Pd4Au (C2/m)

This crystal was modelled from Pt4Ag (R-3m) by replacing Ag by Au, then replacing Pt by Pd.

Method
r2SCAN: meta-GGA DFT (our DFT code), gave the structure
HSE06: hybrid DFT (our DFT code), relaxed for itself
PBEsol: plane-wave DFT (our DFT code), relaxed for itself
PET-OMat-S: machine-learned potential, relaxed for itself

Computing times, on virtual CPUs of a shared AMD EPYC server
Method | k-points | One run
r2SCAN (our DFT code) | 15×15×3 | 68 s on 1 CPU
r2SCAN (VASP) | 15×15×3 | not given
PBEsol (our DFT code) | 15×15×3 | 37 s on 1 CPU
r2SCAN+SOC (our DFT code) | 15×15×3 | 70 s on 2 CPUs
HSE06 (our DFT code) | 12×12×3 | 48 s on 4 CPUs
PET-OMat-S | n/a | under 1 s on 1 CPU
PBEsol+DMFT (w2dynamics) | 14×14×4 | not given
One run is the wall time to compute the 5-atom cell from scratch, at fixed geometry with those k-points, plus any analysis of its bands, orbitals and charges, which differs between methods. DMFT's k-points and times are for primitive cells, which can have fewer atoms, and one run covers its bands and all the iterations of its loop.

To within 0.02 Å, the relaxed crystal has the higher symmetry R-3m. In a test of crystals so near a higher symmetry, about one in twenty had stopped over 1 meV per atom short of its minimum. HSE06 tends to make a metal's bands too wide and its moments too large, so a GGA is often nearer to measurement. The density of states is a broadened average over interpolated bands, and can be 20% or more from the value at the Fermi level itself. A review of the runs doubts the density of states from HSE06 (our DFT code), as this method may have relaxed the cell to another structure than the given one.

Structure
{"space_group": "C2/m (No. 12)", "abc_angstrom": [4.841, 2.795, 11.527], "angles": [90, 98.02, 90], "sites": [["Au", "2a", 0, 0, 0], ["Pd", "4i", 0.1994, 0, 0.5982], ["Pd", "4i", 0.4021, 0, 0.2057]]}

Properties
Property | r2SCAN | HSE06 | PBEsol | PET-OMat-S
Formation energy (eV/atom) | −0.018 | −0.031 | −0.010 | −0.024
Volume per atom (Å³) | 15.44 | 15.46 | 15.05 | 15.85
Bulk modulus (GPa) | n/a | n/a | 198 | 156
Density of states at E_F (states/eV per atom) | 1.64 | 0.95 | 1.71 | n/a
Shear modulus (GPa) | n/a | n/a | 49 | 37
Debye temperature from elasticity (K) | n/a | n/a | 258 | 227
Highest phonon at Γ (cm⁻¹) | 211 | 210 | 221 | 202

It has no band gap in r2SCAN, and the states at the Fermi level are mainly Pd d. It has none in HSE06 either. Dynamical mean-field theory (PBEsol+DMFT in w2dynamics; U = 5.1 eV and J = 0.7 eV on Pd d) describes the paramagnet at 600 K. Such results depend on U and J. The paramagnet is a Fermi liquid. It has a mass enhancement of 1.3 and no large unscreened d moment.

Stability
At 0 K, r2SCAN finds no imaginary vibration at the zone centre.